Ba4Pd2TeS (Imma)

Ba4Pd2TeS was built from Ba2PdSe (R-3m) by replacing Se by S, then rearranging the S and Pd atoms into a pattern of space group Imma, then replacing 50% of the S by Te in an ordered pattern.

We optimised the atoms and lattice with plane-wave HSE06 in VASP, keeping the symmetry. For comparison we relaxed it with r2SCAN (VASP).

Computing times, on virtual CPUs of a shared Intel Xeon server
Method | k-points | One run
HSE06 (VASP) | 2×2×2 | 32 min on 16 CPUs
r2SCAN (VASP) | 4×4×4 | 8.7 min on 16 CPUs
sX-LDA (VASP) | 2×2×2 | 18 min on 16 CPUs
One run is the wall time to compute the 16-atom cell from scratch, at fixed geometry with those k-points, plus any analysis of its bands, orbitals and charges, which differs between methods. Semilocal runs correct the energies, forces and stresses of HSE06 (VASP) for a coarse k-mesh, and a single run's time leaves them out.

Spin-orbit coupling is left out of the properties listed below, though the crystal holds Te. The formation energy's elemental references include the S8 molecule. The HSE06 k-mesh is coarse, which can put its gap about 0.05 eV off.

data_Ba4Pd2TeS
_symmetry_space_group_name_H-M 'Imma'
_symmetry_Int_Tables_number 74
_cell_length_a 9.419
_cell_length_b 13.368
_cell_length_c 9.48
_cell_angle_alpha 90
_cell_angle_beta 90
_cell_angle_gamma 90
loop_
_atom_site_label
_atom_site_fract_x
_atom_site_fract_y
_atom_site_fract_z
S1 0.25 0.25 0.75
Te1 0 0 0
Pd1 0 0 0.5
Pd2 0.25 0.25 0.25
Ba1 0.25 0.0044 0.75
Ba2 0 0.75 0.004
Ba3 0 0.25 0.5084

At 0 K, the machine-learned potential PET-OMAD-S+D3(BJ) finds no imaginary vibration at the zone centre. Its HSE06 energy of mixing from Ba2PdS and Ba2PdTe in the Imma structure is +34 meV/atom.

Property | Method and value
Band gap (eV) | HSE06 gives 0.79, r2SCAN gives 0.72
Formation energy (eV/atom) | HSE06 gives −1.292, r2SCAN gives −1.285
Volume per atom (Å³) | HSE06 gives 37.30, r2SCAN gives 37.06

In HSE06 the gap is nearly direct in this ordered cell; the valence edge is mainly Pd s. sX-LDA typically makes a semiconductor's gap 0.5 eV too narrow. The hybrid sX-LDA in the program VASP disagrees on the band gap, giving 0.40 eV. PBEsol in the program Quantum ESPRESSO disagrees on the band gap, giving 0.42 eV.